Relaxed structures: Zr2Pd2Ag2InAl

One point defect at a time was put into Zr2Pd2Ag2InAl: Al-on-Zr antisite (14-fold site); Ag vacancy; Al-on-In antisite. The perfect cell has 32 atoms. Its lattice was held, and the atoms relaxed.

A neutral Al-on-Zr antisite (14-fold site) in Zr2Pd2Ag2InAl (P-4m2), 32-atom cell, relaxed in r2SCAN:
{"group": "I-4m2", "cell": {"a": 9.232, "c": 13.396}, "sites": [["Ag", "8i", 0, 0.218, 0.8808], ["Ag", "8i", 0, 0.26, 0.3676], ["Al", "2a", 0, 0, 0], ["Al", "2c", 0, 0.5, 0.25], ["Al", "2d", 0, 0.5, 0.75], ["Al", "4e", 0, 0, 0.2595], ["In", "8g", 0.2453, 0.2453, 0.5], ["Pd", "8i", 0, 0.2505, 0.6356], ["Pd", "8i", 0, 0.252, 0.1323], ["Zr", "2b", 0, 0, 0.5], ["Zr", "4f", 0, 0.5, 0.5096], ["Zr", "8h", 0.2445, 0.2555, 0.75]]}

A neutral Al-on-Zr antisite (14-fold site) in Zr2Pd2Ag2InAl (P-4m2), 32-atom cell, relaxed in PBEsol:
{"group": "I-4m2", "cell": {"a": 9.166, "c": 13.296}, "sites": [["Ag", "8i", 0, 0.2195, 0.8803], ["Ag", "8i", 0, 0.2597, 0.3676], ["Al", "2a", 0, 0, 0], ["Al", "2c", 0, 0.5, 0.25], ["Al", "2d", 0, 0.5, 0.75], ["Al", "4e", 0, 0, 0.2591], ["In", "8g", 0.2452, 0.2452, 0.5], ["Pd", "8i", 0, 0.25, 0.6351], ["Pd", "8i", 0, 0.2519, 0.132], ["Zr", "2b", 0, 0, 0.5], ["Zr", "4f", 0, 0.5, 0.5092], ["Zr", "8h", 0.2448, 0.2552, 0.75]]}

A neutral Ag vacancy in Zr2Pd2Ag2InAl (P-4m2), 32-atom cell, relaxed in r2SCAN:
{"group": "Imm2", "cell": {"a": 9.232, "b": 9.232, "c": 13.396}, "sites": [["Ag", "2a", 0, 0, 0.1216], ["Ag", "2b", 0, 0.5, 0.1231], ["Ag", "2b", 0, 0.5, 0.6133], ["Ag", "8e", 0.2436, 0.2648, 0.3808], ["Al", "4c", 0.2474, 0.5, 0.9968], ["Al", "4c", 0.2494, 0.5, 0.5028], ["In", "4d", 0, 0.2508, 0.7487], ["In", "4d", 0, 0.2542, 0.2519], ["Pd", "2a", 0, 0, 0.3824], ["Pd", "2a", 0, 0, 0.8799], ["Pd", "2b", 0, 0.5, 0.3914], ["Pd", "2b", 0, 0.5, 0.8831], ["Pd", "8e", 0.2477, 0.2499, 0.1164], ["Zr", "4c", 0.2309, 0, 0.7366], ["Zr", "4c", 0.2492, 0.5, 0.753], ["Zr", "4d", 0, 0.2276, 0.5105], ["Zr", "4d", 0, 0.2506, 0.9981]]}

A neutral Ag vacancy in Zr2Pd2Ag2InAl (P-4m2), 32-atom cell, relaxed in PBEsol:
{"group": "Imm2", "cell": {"a": 9.166, "b": 9.166, "c": 13.296}, "sites": [["Ag", "2a", 0, 0, 0.1225], ["Ag", "2a", 0, 0, 0.613], ["Ag", "2b", 0, 0.5, 0.1223], ["Ag", "8e", 0.2435, 0.2355, 0.3808], ["Al", "4c", 0.2479, 0, 0.9971], ["Al", "4c", 0.2491, 0, 0.5024], ["In", "4d", 0, 0.2446, 0.2521], ["In", "4d", 0, 0.2492, 0.7487], ["Pd", "2a", 0, 0, 0.3912], ["Pd", "2a", 0, 0, 0.8834], ["Pd", "2b", 0, 0.5, 0.3803], ["Pd", "2b", 0, 0.5, 0.8804], ["Pd", "8e", 0.2467, 0.2522, 0.1168], ["Zr", "4c", 0.2298, 0.5, 0.7359], ["Zr", "4c", 0.249, 0, 0.753], ["Zr", "4d", 0, 0.2499, 0.9981], ["Zr", "4d", 0, 0.2738, 0.5111]]}

A neutral Al-on-In antisite in Zr2Pd2Ag2InAl (P-4m2), 32-atom cell, relaxed in r2SCAN:
{"group": "I-4m2", "cell": {"a": 9.232, "c": 13.396}, "sites": [["Ag", "8i", 0, 0.2491, 0.3811], ["Ag", "8i", 0, 0.2564, 0.8767], ["Al", "2d", 0, 0.5, 0.75], ["Al", "8g", 0.2497, 0.2497, 0], ["In", "2c", 0, 0.5, 0.25], ["In", "4e", 0, 0, 0.2498], ["Pd", "8i", 0, 0.249, 0.1153], ["Pd", "8i", 0, 0.2589, 0.6216], ["Zr", "2a", 0, 0, 0], ["Zr", "2b", 0, 0, 0.5], ["Zr", "4f", 0, 0.5, 0.0004], ["Zr", "8h", 0.2496, 0.2504, 0.25]]}

A neutral Al-on-In antisite in Zr2Pd2Ag2InAl (P-4m2), 32-atom cell, relaxed in PBEsol:
{"group": "I-4m2", "cell": {"a": 9.166, "c": 13.296}, "sites": [["Ag", "8i", 0, 0.2488, 0.3811], ["Ag", "8i", 0, 0.2567, 0.8765], ["Al", "2d", 0, 0.5, 0.75], ["Al", "8g", 0.2496, 0.2496, 0], ["In", "2c", 0, 0.5, 0.25], ["In", "4e", 0, 0, 0.2498], ["Pd", "8i", 0, 0.2489, 0.1156], ["Pd", "8i", 0, 0.2587, 0.6218], ["Zr", "2a", 0, 0, 0], ["Zr", "2b", 0, 0, 0.5], ["Zr", "4f", 0, 0.5, 0.0007], ["Zr", "8h", 0.2492, 0.2508, 0.25]]}
